Relaxed structures: SbGaSe2Te

A second layer was laid on a sheet of SbGaSe2Te, in different stackings. The atoms and the in-plane lattice relaxed, and the threefold axis kept the layers from sliding.

A sheet of SbGaSe2Te, unstable to distortion according to a learned potential, relaxed in PBE+D3(BJ) (VASP):
5
Lattice="3.9287 0 0 -1.9643 3.4023 0 0 0 19.622" pbc="T T F"
Se 1.964 1.134 6.505
Ga 0 2.268 7.693
Se 0 0 9.399
Sb 1.964 1.134 11.27
Te 0 2.268 13.127

A sheet of SbGaSe2Te, two layers, parallel, Se over Se, relaxed in PBE+D3(BJ) (VASP):
10
Lattice="3.9283 0 0 -1.9642 3.402 0 0 0 29.2446" pbc="T T F"
Se 0 2.268 6.581
Ga 0 0 7.771
Se 1.964 1.134 9.475
Sb 0 2.268 11.353
Te 0 0 13.204
Se 1.964 1.134 16.038
Ga 0 2.268 17.252
Se 0 0 18.919
Sb 1.964 1.134 20.803
Te 0 2.268 22.659

A sheet of SbGaSe2Te, two layers, parallel, Se over Te, relaxed in PBE+D3(BJ) (VASP):
10
Lattice="3.9182 0 0 -1.9591 3.3932 0 0 0 29.9446" pbc="T T F"
Se 0 2.262 6.557
Ga 0 0 7.749
Se 1.959 1.131 9.458
Sb 0 2.262 11.342
Te 0 0 13.207
Se 0 0 16.748
Ga 1.959 1.131 17.954
Se 0 2.262 19.636
Sb 0 0 21.522
Te 1.959 1.131 23.383

A sheet of SbGaSe2Te, two layers, turned 180°, Se over Sb, relaxed in PBE+D3(BJ) (VASP):
10
Lattice="3.9259 0 0 -1.9629 3.3999 0 0 0 29.2446" pbc="T T F"
Se 0 2.267 6.547
Ga 0 0 7.736
Se 1.963 1.133 9.44
Sb 0 2.267 11.321
Te 0 0 13.176
Se 0 2.267 16.074
Ga 1.963 1.133 17.284
Se 0 0 18.949
Sb 0 2.267 20.836
Te 1.963 1.133 22.691

A sheet of SbGaSe2Te, two layers, turned 180°, Se over Se, relaxed in PBE+D3(BJ) (VASP):
10
Lattice="3.9241 0 0 -1.962 3.3983 0 0 0 29.2446" pbc="T T F"
Se 0 2.266 6.543
Ga 0 0 7.733
Se 1.962 1.133 9.435
Sb 0 2.266 11.32
Te 0 0 13.169
Se 1.962 1.133 16.071
Ga 0 0 17.289
Se 0 2.266 18.956
Sb 1.962 1.133 20.841
Te 0 0 22.699
